Relaxed structures: YScAl4

In YScAl4, every Sc atom was replaced by Zr, La or Gd. Each began in the structure of YScAl4, and the atoms and the lattice relaxed within its symmetry.

YScAl4 (F-43m), relaxed in PBEsol (our DFT code):
{"group": "F-43m", "cell": {"a": 7.674}, "sites": [["Al", "16e", 0.1248, 0.1248, 0.6248], ["Sc", "4c", 0.25, 0.25, 0.25], ["Y", "4a", 0, 0, 0]]}

YScAl4 (F-43m), relaxed in AM05+U (VASP):
{"group": "F-43m", "cell": {"a": 7.676}, "sites": [["Al", "16e", 0.1248, 0.1248, 0.6248], ["Sc", "4c", 0.25, 0.25, 0.25], ["Y", "4a", 0, 0, 0]]}

YScAl4 (F-43m), relaxed in SOGGA (VASP):
{"group": "F-43m", "cell": {"a": 7.666}, "sites": [["Al", "16e", 0.1248, 0.1248, 0.6248], ["Sc", "4c", 0.25, 0.25, 0.25], ["Y", "4a", 0, 0, 0]]}

YScAl4 (F-43m), relaxed in LDA (CP2K):
{"group": "F-43m", "cell": {"a": 7.572}, "sites": [["Al", "16e", 0.1248, 0.1248, 0.6248], ["Sc", "4c", 0.25, 0.25, 0.25], ["Y", "4a", 0, 0, 0]]}

YZrAl4 (F-43m), relaxed in AM05+U (VASP):
{"group": "F-43m", "cell": {"a": 7.632}, "sites": [["Al", "16e", 0.1247, 0.1247, 0.6247], ["Y", "4a", 0, 0, 0], ["Zr", "4c", 0.25, 0.25, 0.25]]}

YZrAl4 (F-43m), relaxed in SOGGA (VASP):
{"group": "F-43m", "cell": {"a": 7.622}, "sites": [["Al", "16e", 0.1247, 0.1247, 0.6247], ["Y", "4a", 0, 0, 0], ["Zr", "4c", 0.25, 0.25, 0.25]]}

YZrAl4 (F-43m), relaxed in HSE06 (our DFT code):
{"group": "F-43m", "cell": {"a": 7.674}, "sites": [["Al", "16e", 0.1247, 0.1247, 0.6247], ["Y", "4a", 0, 0, 0], ["Zr", "4c", 0.25, 0.25, 0.25]]}

YZrAl4 (F-43m), relaxed in LDA (CP2K):
{"group": "F-43m", "cell": {"a": 7.54}, "sites": [["Al", "16e", 0.1247, 0.1247, 0.6247], ["Y", "4a", 0, 0, 0], ["Zr", "4c", 0.25, 0.25, 0.25]]}

YLaAl4 (F-43m), relaxed in PBEsol (our DFT code):
{"group": "F-43m", "cell": {"a": 7.945}, "sites": [["Al", "16e", 0.125, 0.125, 0.625], ["La", "4c", 0.25, 0.25, 0.25], ["Y", "4a", 0, 0, 0]]}

YLaAl4 (F-43m), relaxed in AM05+U (VASP):
{"group": "F-43m", "cell": {"a": 7.943}, "sites": [["Al", "16e", 0.125, 0.125, 0.625], ["La", "4c", 0.25, 0.25, 0.25], ["Y", "4a", 0, 0, 0]]}

YLaAl4 (F-43m), relaxed in SOGGA (VASP):
{"group": "F-43m", "cell": {"a": 7.926}, "sites": [["Al", "16e", 0.125, 0.125, 0.625], ["La", "4c", 0.25, 0.25, 0.25], ["Y", "4a", 0, 0, 0]]}

YGdAl4 (F-43m), spin-polarized, relaxed in PBEsol (our DFT code):
{"group": "F-43m", "cell": {"a": 7.819}, "sites": [["Al", "16e", 0.1249, 0.1249, 0.6249], ["Gd", "4c", 0.25, 0.25, 0.25], ["Y", "4a", 0, 0, 0]]}

YGdAl4 (F-43m), spin-polarized, relaxed in AM05+U (VASP):
{"group": "F-43m", "cell": {"a": 7.829}, "sites": [["Al", "16e", 0.125, 0.125, 0.625], ["Gd", "4c", 0.25, 0.25, 0.25], ["Y", "4a", 0, 0, 0]]}

YGdAl4 (F-43m), spin-polarized, relaxed in SOGGA (VASP):
{"group": "F-43m", "cell": {"a": 7.805}, "sites": [["Al", "16e", 0.1249, 0.1249, 0.6249], ["Gd", "4c", 0.25, 0.25, 0.25], ["Y", "4a", 0, 0, 0]]}

YGdAl4 (F-43m), spin-polarized, relaxed in r2SCAN (our DFT code):
{"group": "F-43m", "cell": {"a": 7.87}, "sites": [["Al", "16e", 0.125, 0.125, 0.625], ["Gd", "4c", 0.25, 0.25, 0.25], ["Y", "4a", 0, 0, 0]]}

YGdAl4 (F-43m), spin-polarized, relaxed in HSE06 (our DFT code):
{"group": "F-43m", "cell": {"a": 7.888}, "sites": [["Al", "16e", 0.125, 0.125, 0.625], ["Gd", "4c", 0.25, 0.25, 0.25], ["Y", "4a", 0, 0, 0]]}

YLaAl4 (F-43m), held on the lattice of YScAl4, relaxed in PBEsol (our DFT code):
{"group": "F-43m", "cell": {"a": 7.674}, "sites": [["Al", "16e", 0.125, 0.125, 0.625], ["La", "4c", 0.25, 0.25, 0.25], ["Y", "4a", 0, 0, 0]]}

YLaAl4 (F-43m), held on the lattice of YScAl4, relaxed in AM05+U (VASP):
{"group": "F-43m", "cell": {"a": 7.676}, "sites": [["Al", "16e", 0.125, 0.125, 0.625], ["La", "4c", 0.25, 0.25, 0.25], ["Y", "4a", 0, 0, 0]]}

YLaAl4 (F-43m), held on the lattice of YScAl4, relaxed in SOGGA (VASP):
{"group": "F-43m", "cell": {"a": 7.666}, "sites": [["Al", "16e", 0.125, 0.125, 0.625], ["La", "4c", 0.25, 0.25, 0.25], ["Y", "4a", 0, 0, 0]]}

YLaAl4 (F-43m), held on the lattice of YScAl4, relaxed in r2SCAN (our DFT code):
{"group": "F-43m", "cell": {"a": 7.713}, "sites": [["Al", "16e", 0.125, 0.125, 0.625], ["La", "4c", 0.25, 0.25, 0.25], ["Y", "4a", 0, 0, 0]]}

YLaAl4 (F-43m), held on the lattice of YScAl4, relaxed in HSE06 (our DFT code):
{"group": "F-43m", "cell": {"a": 7.722}, "sites": [["Al", "16e", 0.125, 0.125, 0.625], ["La", "4c", 0.25, 0.25, 0.25], ["Y", "4a", 0, 0, 0]]}
